Computed properties of Ta12Os3Ir (I4/mmm)

This crystal was modelled from Ta3Ru (P4/mmm) by replacing 75% of the Ru by Os in an ordered pattern, then replacing Ru by Ir.

Structure relaxed by r2SCAN in the program VASP. Also run on that structure: BEEF-vdW (VASP). Relaxed separately: PBEsol (VASP) and the machine-learned potential MACE-MPA-0.

Computing times, on virtual CPUs of a shared AMD EPYC server
Method | k-points | One run
r2SCAN (VASP) | 6×6×6 | not given
r2SCAN (GPAW) | 6×6×6 | 24 min on 8 CPUs
PBEsol (VASP) | 6×6×6 | not given
BEEF-vdW (VASP) | 6×6×6 | not given
MACE-MPA-0 | n/a | under 1 s on 1 CPU
One run is the wall time to compute the 16-atom cell from scratch, at fixed geometry with those k-points, plus any analysis of its bands, orbitals and charges, which differs between methods.

BEEF-vdW is a GGA with nonlocal correlation for dispersion forces, fitted with surface chemistry in mind. The density of states is a broadened average over interpolated bands, and can be 20% or more from the value at the Fermi level itself.

Tetragonal, I4/mmm (No. 139), with a = 6.437 Å, c = 13.101 Å
Os 2a (0, 0, 0), 4c (0, 1/2, 0)
Ir 2b (0, 0, 1/2)
Ta 4e (0, 0, 0.2508), 4d (0, 1/2, 1/4), 16m (0.249, 0.249, 0.1222)

Formation energy (eV/atom): r2SCAN gives −0.326, PBEsol gives −0.270, MACE-MPA-0 gives −0.287
Volume per atom (Å³): r2SCAN gives 16.96, PBEsol gives 16.65, MACE-MPA-0 gives 17.18
Bulk modulus (GPa): MACE-MPA-0 gives 289
Density of states within 0.4 eV of E_F (states/eV per atom): r2SCAN gives 0.51, PBEsol gives 0.56, BEEF-vdW gives 0.57

It has no band gap in r2SCAN.

At 0 K, MACE-MPA-0 finds no imaginary vibration in a supercell of 64 atoms.